Relaxed structures: LaCuOSe

Biaxial strain was applied to LaCuOSe in the (001) plane. Positive strain is tensile. The atoms and the rest of the lattice relaxed, so that the only stress is the imposed one.

LaCuOSe (P4/nmm), relaxed in PBE (VASP):
{"group": "P4/nmm", "origin": 2, "cell": {"a": 4.074, "c": 8.854}, "sites": [["Cu", "2b", 0.25, 0.75, 0.5], ["La", "2c", 0.25, 0.25, 0.8604], ["O", "2a", 0.25, 0.75, 0], ["Se", "2c", 0.25, 0.25, 0.3311]]}

LaCuOSe (P4/nmm), relaxed in LDA (Quantum ESPRESSO) (doubtful):
{"group": "P4/nmm", "origin": 2, "cell": {"a": 3.982, "c": 8.523}, "sites": [["Cu", "2b", 0.25, 0.75, 0.5], ["La", "2c", 0.25, 0.25, 0.8555], ["O", "2a", 0.25, 0.75, 0], ["Se", "2c", 0.25, 0.25, 0.3316]]}

LaCuOSe (P4/nmm), -2% biaxial strain in the (001) plane, relaxed in PBE (VASP):
{"group": "P4/nmm", "origin": 2, "cell": {"a": 3.993, "c": 9.055}, "sites": [["Cu", "2b", 0.25, 0.75, 0.5], ["La", "2c", 0.25, 0.25, 0.8597], ["O", "2a", 0.25, 0.75, 0], ["Se", "2c", 0.25, 0.25, 0.3303]]}

LaCuOSe (P4/nmm), -1% biaxial strain in the (001) plane, relaxed in PBE (VASP):
{"group": "P4/nmm", "origin": 2, "cell": {"a": 4.034, "c": 8.955}, "sites": [["Cu", "2b", 0.25, 0.75, 0.5], ["La", "2c", 0.25, 0.25, 0.86], ["O", "2a", 0.25, 0.75, 0], ["Se", "2c", 0.25, 0.25, 0.3307]]}

LaCuOSe (P4/nmm), +1% biaxial strain in the (001) plane, relaxed in PBE (VASP):
{"group": "P4/nmm", "origin": 2, "cell": {"a": 4.115, "c": 8.753}, "sites": [["Cu", "2b", 0.25, 0.75, 0.5], ["La", "2c", 0.25, 0.25, 0.8609], ["O", "2a", 0.25, 0.75, 0], ["Se", "2c", 0.25, 0.25, 0.3315]]}

LaCuOSe (P4/nmm), +2% biaxial strain in the (001) plane, relaxed in PBE (VASP):
{"group": "P4/nmm", "origin": 2, "cell": {"a": 4.156, "c": 8.654}, "sites": [["Cu", "2b", 0.25, 0.75, 0.5], ["La", "2c", 0.25, 0.25, 0.8615], ["O", "2a", 0.25, 0.75, 0], ["Se", "2c", 0.25, 0.25, 0.3319]]}

LaCuOSe (P4/nmm), +2% biaxial strain in the (001) plane, relaxed in LDA (Quantum ESPRESSO) (doubtful):
{"group": "P4/nmm", "origin": 2, "cell": {"a": 4.064, "c": 8.308}, "sites": [["Cu", "2b", 0.25, 0.75, 0.5], ["La", "2c", 0.25, 0.25, 0.8563], ["O", "2a", 0.25, 0.75, 0], ["Se", "2c", 0.25, 0.25, 0.3321]]}

LaCuOSe (P4/nmm), +2% biaxial strain in the (001) plane, other dimensions held, relaxed in PBE (VASP):
{"group": "P4/nmm", "origin": 2, "cell": {"a": 4.156, "c": 8.854}, "sites": [["Cu", "2b", 0.25, 0.75, 0.5], ["La", "2c", 0.25, 0.25, 0.8634], ["O", "2a", 0.25, 0.75, 0], ["Se", "2c", 0.25, 0.25, 0.3329]]}
